Relaxed structures: Ni4GeSi

In Ni4GeSi, every Ni atom was replaced by Pd or Pt. Each began in the structure of Ni4GeSi, and the atoms and the lattice relaxed within its symmetry.

Pt4GeSi (Pmmn), held on the lattice of Ni4GeSi, relaxed in PBE (VASP):
{"group": "Pmmn", "origin": 2, "cell": {"a": 3.967, "b": 5.043, "c": 6.893}, "sites": [["Ge", "2b", 0.25, 0.75, 0.4155], ["Pt", "2a", 0.25, 0.25, 0.4113], ["Pt", "2b", 0.25, 0.75, 0.0785], ["Pt", "4e", 0.25, 0.0011, 0.7535], ["Si", "2a", 0.25, 0.25, 0.0823]]}
